Crystal record: YRu12B6 (R-3m)

YRu12B6 was modelled from LaCo12B6 (R-3m) by replacing Co by Ru, then replacing La by Y.

How was it computed?
The geometry is from r2SCAN (our DFT code, 500 eV cutoff) under symmetry constraints. Values from the hybrid HSE06 (our DFT code) and LDA+SOC (our DFT code) follow a separate relaxation.

Computing times, on virtual CPUs of a shared AMD EPYC server
Method | k-points | One run
r2SCAN (our DFT code) | 5×5×5 | 59 s on 1 CPU
r2SCAN (VASP) | 5×5×5 | not given
LDA+SOC (our DFT code) | 5×5×5 | 57 s on 2 CPUs
OFR2 (VASP) | 5×5×5 | not given
r2SCAN+SOC (our DFT code) | 5×5×5 | 81 s on 2 CPUs
HSE06 (our DFT code) | 5×5×5 | 46 s on 8 CPUs
One run is the wall time to compute the 19-atom cell from scratch, at fixed geometry with those k-points, plus any analysis of its bands, orbitals and charges, which differs between methods.

HSE06 tends to make a metal's bands too wide and its moments too large, so a GGA is often nearer to measurement. The density of states is a broadened average over interpolated bands, and can be 20% or more from the value at the Fermi level itself. The k-mesh alone can make changes of about 3% in the density of states, so its trend here is hardly resolved.

Where are the atoms?
The crystal is trigonal (R-3m). Its primitive cell in POSCAR format:
YRu12B6
1.0
5.0108 2.893 2.6913
-5.0108 2.893 2.6913
0 -5.786 2.6913
B Ru Y
6 12 1
Direct
0.764 0.3098 0.764
0.236 0.6902 0.236
0.764 0.764 0.3098
0.236 0.236 0.6902
0.3098 0.764 0.764
0.6902 0.236 0.236
0.8682 0.1318 0.5
0.1318 0.8682 0.5
0.5 0.8682 0.1318
0.5 0.1318 0.8682
0.1318 0.5 0.8682
0.8682 0.5 0.1318
0.4524 0.1841 0.4524
0.5476 0.8159 0.5476
0.4524 0.4524 0.1841
0.5476 0.5476 0.8159
0.1841 0.4524 0.4524
0.8159 0.5476 0.5476
0 0 0

What does the calculation predict?
Property | r2SCAN | HSE06 | LDA+SOC
Formation energy (eV/atom) | −0.247 | −0.295 | −0.213
Volume per atom (Å³) | 12.32 | 12.13 | 11.93
Density of states within 0.4 eV of E_F (states/eV per atom) | 0.68 | 0.49 | 0.69
Highest phonon at Γ (cm⁻¹) | n/a | 638 | n/a

It has no band gap in r2SCAN, and the states at the Fermi level are mainly Ru d. It has none in HSE06 either.

What is known of its stability?
At 0 K, HSE06 finds no imaginary vibration at the zone centre.